Relaxed structures: SiSn

In SiSn, one Sn atom in 25 (next to 4 Sn) was replaced by Mg or Ga. All runs used one cell of 50 atoms, in which the atoms and the lattice relaxed.

SiSn (I-4m2), relaxed in r2SCAN:
{"group": "I-4m2", "cell": {"a": 4.233, "c": 30.222}, "sites": [["Si", "2c", 0, 0.5, 0.25], ["Si", "4e", 0, 0, 0.2088], ["Si", "4e", 0, 0, 0.3916], ["Sn", "2a", 0, 0, 0], ["Sn", "4f", 0, 0.5, 0.0588], ["Sn", "4f", 0, 0.5, 0.6585]]}

SiSn (I-4m2), relaxed in PBEsol:
{"group": "I-4m2", "cell": {"a": 4.221, "c": 30.059}, "sites": [["Si", "2c", 0, 0.5, 0.25], ["Si", "4e", 0, 0, 0.2092], ["Si", "4e", 0, 0, 0.3912], ["Sn", "2a", 0, 0, 0], ["Sn", "4f", 0, 0.5, 0.0591], ["Sn", "4f", 0, 0.5, 0.6589]]}

SiSn (I-4m2), relaxed in r2SCAN+D3(BJ)-ATM:
{"group": "I-4m2", "cell": {"a": 4.219, "c": 30.123}, "sites": [["Si", "2c", 0, 0.5, 0.25], ["Si", "4e", 0, 0, 0.2087], ["Si", "4e", 0, 0, 0.3916], ["Sn", "2a", 0, 0, 0], ["Sn", "4f", 0, 0.5, 0.0588], ["Sn", "4f", 0, 0.5, 0.6584]]}

SiSn (I-4m2), relaxed in HSE06:
{"group": "I-4m2", "cell": {"a": 4.227, "c": 30.184}, "sites": [["Si", "2c", 0, 0.5, 0.25], ["Si", "4e", 0, 0, 0.2086], ["Si", "4e", 0, 0, 0.3917], ["Sn", "2a", 0, 0, 0], ["Sn", "4f", 0, 0.5, 0.0587], ["Sn", "4f", 0, 0.5, 0.6583]]}

Mg substituting for Sn (next to 4 Sn) in SiSn (I-4m2), 1 in 25, relaxed in r2SCAN:
{"group": "I-4", "cell": {"a": 9.36, "c": 30.788}, "sites": [["Mg", "2a", 0, 0, 0], ["Si", "2d", 0, 0.5, 0.75], ["Si", "4e", 0, 0, 0.2076], ["Si", "4e", 0, 0, 0.3927], ["Si", "8g", 0.0989, 0.7016, 0.7095], ["Si", "8g", 0.0998, 0.7015, 0.2907], ["Si", "8g", 0.1, 0.1989, 0.2493], ["Si", "8g", 0.1004, 0.6964, 0.1099], ["Si", "8g", 0.1008, 0.6962, 0.8903], ["Sn", "4f", 0, 0.5, 0.1604], ["Sn", "4f", 0, 0.5, 0.5584], ["Sn", "8g", 0.0918, 0.1827, 0.0631], ["Sn", "8g", 0.0941, 0.2056, 0.4418], ["Sn", "8g", 0.0982, 0.1978, 0.6588], ["Sn", "8g", 0.1019, 0.2039, 0.8412], ["Sn", "8g", 0.1182, 0.6949, 0.4991]]}

Mg substituting for Sn (next to 4 Sn) in SiSn (I-4m2), 1 in 25, relaxed in PBEsol:
{"group": "I-4", "cell": {"a": 9.319, "c": 30.699}, "sites": [["Mg", "2a", 0, 0, 0], ["Si", "2d", 0, 0.5, 0.75], ["Si", "4e", 0, 0, 0.2075], ["Si", "4e", 0, 0, 0.3929], ["Si", "8g", 0.0982, 0.7022, 0.7102], ["Si", "8g", 0.0997, 0.702, 0.2901], ["Si", "8g", 0.0998, 0.1985, 0.249], ["Si", "8g", 0.1002, 0.6944, 0.8898], ["Si", "8g", 0.1015, 0.6954, 0.1105], ["Sn", "4f", 0, 0.5, 0.1612], ["Sn", "4f", 0, 0.5, 0.5581], ["Sn", "8g", 0.0907, 0.1801, 0.0644], ["Sn", "8g", 0.0918, 0.2072, 0.442], ["Sn", "8g", 0.0978, 0.1969, 0.6591], ["Sn", "8g", 0.1026, 0.2052, 0.8407], ["Sn", "8g", 0.1234, 0.694, 0.499]]}

Mg substituting for Sn (next to 4 Sn) in SiSn (I-4m2), 1 in 25, relaxed in r2SCAN+D3(BJ)-ATM:
{"group": "I-4", "cell": {"a": 9.326, "c": 30.695}, "sites": [["Mg", "2a", 0, 0, 0], ["Si", "2d", 0, 0.5, 0.75], ["Si", "4e", 0, 0, 0.2075], ["Si", "4e", 0, 0, 0.3928], ["Si", "8g", 0.0988, 0.7017, 0.7096], ["Si", "8g", 0.0998, 0.7016, 0.2907], ["Si", "8g", 0.1, 0.1989, 0.2492], ["Si", "8g", 0.1006, 0.6962, 0.1099], ["Si", "8g", 0.1008, 0.6959, 0.8903], ["Sn", "4f", 0, 0.5, 0.1604], ["Sn", "4f", 0, 0.5, 0.5583], ["Sn", "8g", 0.0916, 0.1823, 0.0632], ["Sn", "8g", 0.0937, 0.2059, 0.4419], ["Sn", "8g", 0.0981, 0.1976, 0.6588], ["Sn", "8g", 0.102, 0.2041, 0.8412], ["Sn", "8g", 0.1191, 0.6948, 0.499]]}

Mg substituting for Sn (next to 4 Sn) in SiSn (I-4m2), 1 in 25, relaxed in HSE06:
{"group": "I-4", "cell": {"a": 9.346, "c": 30.762}, "sites": [["Mg", "2a", 0, 0, 0], ["Si", "2d", 0, 0.5, 0.75], ["Si", "4e", 0, 0, 0.2074], ["Si", "4e", 0, 0, 0.3928], ["Si", "8g", 0.0989, 0.7016, 0.7094], ["Si", "8g", 0.0999, 0.7015, 0.2908], ["Si", "8g", 0.0999, 0.1989, 0.2493], ["Si", "8g", 0.1006, 0.6958, 0.8903], ["Si", "8g", 0.1007, 0.6962, 0.1099], ["Sn", "4f", 0, 0.5, 0.1604], ["Sn", "4f", 0, 0.5, 0.5583], ["Sn", "8g", 0.0919, 0.1829, 0.0633], ["Sn", "8g", 0.0937, 0.2059, 0.4419], ["Sn", "8g", 0.0981, 0.1977, 0.6587], ["Sn", "8g", 0.102, 0.2039, 0.8412], ["Sn", "8g", 0.1188, 0.6949, 0.4991]]}

Ga substituting for Sn (next to 4 Sn) in SiSn (I-4m2), 1 in 25, relaxed in r2SCAN:
{"group": "I-4", "cell": {"a": 9.409, "c": 30.325}, "sites": [["Ga", "2a", 0, 0, 0], ["Si", "2d", 0, 0.5, 0.75], ["Si", "4e", 0, 0, 0.2085], ["Si", "4e", 0, 0, 0.3916], ["Si", "8g", 0.0975, 0.7017, 0.1077], ["Si", "8g", 0.0996, 0.6997, 0.2914], ["Si", "8g", 0.0997, 0.6999, 0.7086], ["Si", "8g", 0.1, 0.1999, 0.25], ["Si", "8g", 0.1008, 0.7029, 0.8924], ["Sn", "4f", 0, 0.5, 0.1578], ["Sn", "4f", 0, 0.5, 0.5592], ["Sn", "8g", 0.0937, 0.1872, 0.0564], ["Sn", "8g", 0.0997, 0.2008, 0.441], ["Sn", "8g", 0.1001, 0.2003, 0.8418], ["Sn", "8g", 0.101, 0.2006, 0.6582], ["Sn", "8g", 0.1035, 0.6985, 0.4995]]}

Ga substituting for Sn (next to 4 Sn) in SiSn (I-4m2), 1 in 25, relaxed in PBEsol:
{"group": "I-4", "cell": {"a": 9.378, "c": 30.193}, "sites": [["Ga", "2a", 0, 0, 0], ["Si", "2d", 0, 0.5, 0.75], ["Si", "4e", 0, 0, 0.2089], ["Si", "4e", 0, 0, 0.3913], ["Si", "8g", 0.0974, 0.7018, 0.108], ["Si", "8g", 0.0996, 0.6997, 0.291], ["Si", "8g", 0.0996, 0.7, 0.709], ["Si", "8g", 0.1, 0.1999, 0.25], ["Si", "8g", 0.1009, 0.703, 0.892], ["Sn", "4f", 0, 0.5, 0.1583], ["Sn", "4f", 0, 0.5, 0.5594], ["Sn", "8g", 0.0934, 0.1868, 0.0566], ["Sn", "8g", 0.1001, 0.2007, 0.4408], ["Sn", "8g", 0.1001, 0.2004, 0.8414], ["Sn", "8g", 0.101, 0.2006, 0.6586], ["Sn", "8g", 0.1035, 0.6983, 0.4994]]}

Ga substituting for Sn (next to 4 Sn) in SiSn (I-4m2), 1 in 25, relaxed in r2SCAN+D3(BJ)-ATM:
{"group": "I-4", "cell": {"a": 9.377, "c": 30.227}, "sites": [["Ga", "2a", 0, 0, 0], ["Si", "2d", 0, 0.5, 0.75], ["Si", "4e", 0, 0, 0.2085], ["Si", "4e", 0, 0, 0.3916], ["Si", "8g", 0.0974, 0.7017, 0.1076], ["Si", "8g", 0.0996, 0.6997, 0.2915], ["Si", "8g", 0.0997, 0.6999, 0.7085], ["Si", "8g", 0.1, 0.1999, 0.25], ["Si", "8g", 0.1008, 0.703, 0.8924], ["Sn", "4f", 0, 0.5, 0.1578], ["Sn", "4f", 0, 0.5, 0.5592], ["Sn", "8g", 0.0936, 0.1871, 0.0563], ["Sn", "8g", 0.0996, 0.2008, 0.441], ["Sn", "8g", 0.1001, 0.2003, 0.8419], ["Sn", "8g", 0.101, 0.2006, 0.6581], ["Sn", "8g", 0.1035, 0.6985, 0.4995]]}

Ga substituting for Sn (next to 4 Sn) in SiSn (I-4m2), 1 in 25, relaxed in HSE06:
{"group": "I-4", "cell": {"a": 9.394, "c": 30.299}, "sites": [["Ga", "2a", 0, 0, 0], ["Si", "2d", 0, 0.5, 0.75], ["Si", "4e", 0, 0, 0.2085], ["Si", "4e", 0, 0, 0.3917], ["Si", "8g", 0.0976, 0.7016, 0.1077], ["Si", "8g", 0.0997, 0.6997, 0.2915], ["Si", "8g", 0.0997, 0.7, 0.7085], ["Si", "8g", 0.1, 0.1999, 0.25], ["Si", "8g", 0.1008, 0.7026, 0.8923], ["Sn", "4f", 0, 0.5, 0.1579], ["Sn", "4f", 0, 0.5, 0.5592], ["Sn", "8g", 0.0939, 0.1877, 0.0566], ["Sn", "8g", 0.0999, 0.2008, 0.441], ["Sn", "8g", 0.1001, 0.2003, 0.8419], ["Sn", "8g", 0.1009, 0.2005, 0.6581], ["Sn", "8g", 0.1034, 0.6985, 0.4995]]}
